Relaxed structures: WC

Hydrostatic pressure was applied to WC. The atoms and the lattice relaxed at each pressure.

WC (P-6m2), relaxed in RPBE (SIESTA):
{"group": "P-6m2", "cell": {"a": 2.935, "c": 2.857}, "sites": [["C", "1f", "2/3", "1/3", 0.5], ["W", "1a", 0, 0, 0]]}

WC (P-6m2), at 2.5 GPa, relaxed in PBEsol (our DFT code):
{"group": "P-6m2", "cell": {"a": 2.892, "c": 2.823}, "sites": [["C", "1f", "2/3", "1/3", 0.5], ["W", "1a", 0, 0, 0]]}

WC (P-6m2), at 2.5 GPa, relaxed in LDA (VASP):
{"group": "P-6m2", "cell": {"a": 2.884, "c": 2.815}, "sites": [["C", "1f", "2/3", "1/3", 0.5], ["W", "1a", 0, 0, 0]]}

WC (P-6m2), at 2.5 GPa, relaxed in r2SCAN (our DFT code):
{"group": "P-6m2", "cell": {"a": 2.906, "c": 2.831}, "sites": [["C", "1f", "2/3", "1/3", 0.5], ["W", "1a", 0, 0, 0]]}

WC (P-6m2), at 5 GPa, relaxed in PBEsol (our DFT code):
{"group": "P-6m2", "cell": {"a": 2.886, "c": 2.818}, "sites": [["C", "1f", "2/3", "1/3", 0.5], ["W", "1a", 0, 0, 0]]}

WC (P-6m2), at 5 GPa, relaxed in LDA (VASP):
{"group": "P-6m2", "cell": {"a": 2.878, "c": 2.811}, "sites": [["C", "1f", "2/3", "1/3", 0.5], ["W", "1a", 0, 0, 0]]}

WC (P-6m2), at 5 GPa, relaxed in r2SCAN (our DFT code):
{"group": "P-6m2", "cell": {"a": 2.899, "c": 2.827}, "sites": [["C", "1f", "2/3", "1/3", 0.5], ["W", "1a", 0, 0, 0]]}

WC (P-6m2), at 7.5 GPa, relaxed in PBEsol (our DFT code):
{"group": "P-6m2", "cell": {"a": 2.88, "c": 2.813}, "sites": [["C", "1f", "2/3", "1/3", 0.5], ["W", "1a", 0, 0, 0]]}

WC (P-6m2), at 7.5 GPa, relaxed in LDA (VASP):
{"group": "P-6m2", "cell": {"a": 2.873, "c": 2.807}, "sites": [["C", "1f", "2/3", "1/3", 0.5], ["W", "1a", 0, 0, 0]]}

WC (P-6m2), at 7.5 GPa, relaxed in r2SCAN (our DFT code):
{"group": "P-6m2", "cell": {"a": 2.893, "c": 2.822}, "sites": [["C", "1f", "2/3", "1/3", 0.5], ["W", "1a", 0, 0, 0]]}

WC (P-6m2), at 7.5 GPa, relaxed in RPBE (SIESTA):
{"group": "P-6m2", "cell": {"a": 2.915, "c": 2.843}, "sites": [["C", "1f", "2/3", "1/3", 0.5], ["W", "1a", 0, 0, 0]]}
